Relaxed structures: ScAlN2

In ScAlN2, every Al atom was replaced by B, Ga or In. Each began in the structure of ScAlN2, and the atoms and the lattice relaxed within its symmetry.

ScBN2 (P2/m), unstable to distortion according to a learned potential, relaxed in PBEsol (Quantum ESPRESSO):
{"group": "P2/m", "cell": {"a": 6.804, "b": 2.693, "c": 6.875, "beta": 109.46}, "sites": [["B", "1f", 0, 0.5, 0.5], ["B", "2m", 0.2303, 0, 0.3772], ["N", "1d", 0.5, 0, 0], ["N", "1h", 0.5, 0.5, 0.5], ["N", "2m", 0.1712, 0, 0.5693], ["N", "2n", 0.1422, 0.5, 0.2434], ["Sc", "1a", 0, 0, 0], ["Sc", "2n", 0.4176, 0.5, 0.7609]]}

ScGaN2 (P2/m), relaxed in r2SCAN (our DFT code):
{"group": "P2/m", "cell": {"a": 5.324, "b": 3.098, "c": 7.59, "beta": 91.02}, "sites": [["Ga", "1e", 0.5, 0.5, 0], ["Ga", "2m", 0.3314, 0, 0.3277], ["N", "1c", 0, 0, 0.5], ["N", "1h", 0.5, 0.5, 0.5], ["N", "2m", 0.3451, 0, 0.8374], ["N", "2n", 0.1764, 0.5, 0.17], ["Sc", "1a", 0, 0, 0], ["Sc", "2n", 0.1766, 0.5, 0.6634]]}

ScInN2 (P2/m), relaxed in r2SCAN (our DFT code):
{"group": "P2/m", "cell": {"a": 5.577, "b": 3.25, "c": 7.955, "beta": 90.65}, "sites": [["In", "1e", 0.5, 0.5, 0], ["In", "2m", 0.3301, 0, 0.3327], ["N", "1c", 0, 0, 0.5], ["N", "1h", 0.5, 0.5, 0.5], ["N", "2m", 0.3229, 0, 0.8297], ["N", "2n", 0.1557, 0.5, 0.1633], ["Sc", "1a", 0, 0, 0], ["Sc", "2n", 0.1684, 0.5, 0.666]]}

ScInN2 (P2/m), relaxed in LDA (VASP):
{"group": "P2/m", "cell": {"a": 5.505, "b": 3.216, "c": 7.87, "beta": 90.83}, "sites": [["In", "1e", 0.5, 0.5, 0], ["In", "2m", 0.3294, 0, 0.3327], ["N", "1c", 0, 0, 0.5], ["N", "1h", 0.5, 0.5, 0.5], ["N", "2m", 0.3216, 0, 0.8294], ["N", "2n", 0.1543, 0.5, 0.163], ["Sc", "1a", 0, 0, 0], ["Sc", "2n", 0.1685, 0.5, 0.6661]]}

ScGaN2 (P2/m), held on the lattice of ScAlN2, relaxed in r2SCAN (our DFT code):
{"group": "P2/m", "cell": {"a": 5.261, "b": 3.033, "c": 7.435, "beta": 90.42}, "sites": [["Ga", "1e", 0.5, 0.5, 0], ["Ga", "2m", 0.3317, 0, 0.3292], ["N", "1c", 0, 0, 0.5], ["N", "1h", 0.5, 0.5, 0.5], ["N", "2m", 0.3457, 0, 0.8375], ["N", "2n", 0.1771, 0.5, 0.1703], ["Sc", "1a", 0, 0, 0], ["Sc", "2n", 0.1754, 0.5, 0.6645]]}

ScGaN2 (P2/m), held on the lattice of ScAlN2, relaxed in PBEsol (Quantum ESPRESSO):
{"group": "P2/m", "cell": {"a": 5.237, "b": 3.027, "c": 7.419, "beta": 90.52}, "sites": [["Ga", "1e", 0.5, 0.5, 0], ["Ga", "2m", 0.3309, 0, 0.3299], ["N", "1c", 0, 0, 0.5], ["N", "1h", 0.5, 0.5, 0.5], ["N", "2m", 0.3441, 0, 0.837], ["N", "2n", 0.1754, 0.5, 0.1699], ["Sc", "1a", 0, 0, 0], ["Sc", "2n", 0.1753, 0.5, 0.6649]]}
